Relaxed structures: Cd2SSe

The amount of I in Cd2SSe was varied, by putting it in place of one Se atom (site 2 of 3) in cells of 36 and 24 atoms. In each cell the atoms and the lattice relaxed.

I substituting for Se (site 2 of 3) in Cd2SSe (P3m1), 11.1% I, relaxed in r2SCAN (VASP):
{"group": "P31m", "cell": {"a": 7.414, "c": 21.053}, "sites": [["Cd", "1a", 0, 0, 0.3087], ["Cd", "1a", 0, 0, 0.8383], ["Cd", "2b", "1/3", "2/3", 0.3269], ["Cd", "2b", "1/3", "2/3", 0.8388], ["Cd", "3c", 0, 0.3328, 0.9955], ["Cd", "3c", 0, 0.372, 0.5118], ["Cd", "3c", 0, 0.6634, 0.6817], ["Cd", "3c", 0, 0.6638, 0.1516], ["I", "1a", 0, 0, 0.4551], ["S", "1a", 0, 0, 0.9596], ["S", "2b", "1/3", "2/3", 0.9601], ["S", "3c", 0, 0.3313, 0.1178], ["S", "3c", 0, 0.6665, 0.8016], ["Se", "2b", "1/3", "2/3", 0.4553], ["Se", "3c", 0, 0.3313, 0.6347], ["Se", "3c", 0, 0.6596, 0.2806]]}

I substituting for Se (site 2 of 3) in Cd2SSe (P3m1), 11.1% I, relaxed in PBEsol (VASP):
{"group": "P31m", "cell": {"a": 7.348, "c": 20.877}, "sites": [["Cd", "1a", 0, 0, 0.3101], ["Cd", "1a", 0, 0, 0.8382], ["Cd", "2b", "1/3", "2/3", 0.3271], ["Cd", "2b", "1/3", "2/3", 0.8387], ["Cd", "3c", 0, 0.3329, 0.9954], ["Cd", "3c", 0, 0.3697, 0.5117], ["Cd", "3c", 0, 0.6629, 0.6817], ["Cd", "3c", 0, 0.6642, 0.1516], ["I", "1a", 0, 0, 0.4549], ["S", "1a", 0, 0, 0.9595], ["S", "2b", "1/3", "2/3", 0.96], ["S", "3c", 0, 0.3316, 0.1177], ["S", "3c", 0, 0.6665, 0.8017], ["Se", "2b", "1/3", "2/3", 0.4553], ["Se", "3c", 0, 0.3307, 0.6347], ["Se", "3c", 0, 0.6595, 0.2805]]}

I substituting for Se (site 2 of 3) in Cd2SSe (P3m1), 16.7% I, relaxed in r2SCAN (VASP):
24
Lattice="2.127 -3.6841 0 -4.254 0 0 0 0 -42.9685" pbc="T T T"
Cd 0 0 -42.72
S 0 0 -40.17
Cd -2.127 -1.228 -39.388
Se -2.127 -1.228 -36.728
Cd 0 -2.456 -35.774
Se 0 -2.456 -33.119
Cd 0 0 -32.166
Se 0 0 -29.508
Cd -2.127 -1.228 -28.558
S -2.127 -1.228 -26.002
Cd 0 -2.456 -25.24
S 0 -2.456 -22.672
Cd 0 0 -21.92
S 0 0 -19.343
Cd -2.127 -1.228 -18.607
Se -2.127 -1.228 -15.906
Cd 0 -2.456 -15.005
I 0 -2.456 -12.08
Cd 0 0 -10.118
Se 0 0 -7.423
Cd -2.127 -1.228 -6.415
S -2.127 -1.228 -3.879
Cd 0 -2.456 -3.085
S 0 -2.456 -0.538

I substituting for Se (site 2 of 3) in Cd2SSe (P3m1), 16.7% I, relaxed in PBEsol (VASP):
24
Lattice="2.1104 -3.6553 0 -4.2208 0 0 0 0 -42.5203" pbc="T T T"
Cd 0 0 -42.291
S 0 0 -39.765
Cd -2.11 -1.218 -38.993
Se -2.11 -1.218 -36.356
Cd 0 -2.437 -35.408
Se 0 -2.437 -32.775
Cd 0 0 -31.83
Se 0 0 -29.194
Cd -2.11 -1.218 -28.252
S -2.11 -1.218 -25.716
Cd 0 -2.437 -24.968
S 0 -2.437 -22.418
Cd 0 0 -21.678
S 0 0 -19.119
Cd -2.11 -1.218 -18.396
Se -2.11 -1.218 -15.71
Cd 0 -2.437 -14.818
I 0 -2.437 -11.899
Cd 0 0 -10.035
Se 0 0 -7.385
Cd -2.11 -1.218 -6.374
S -2.11 -1.218 -3.866
Cd 0 -2.437 -3.074
S 0 -2.437 -0.552
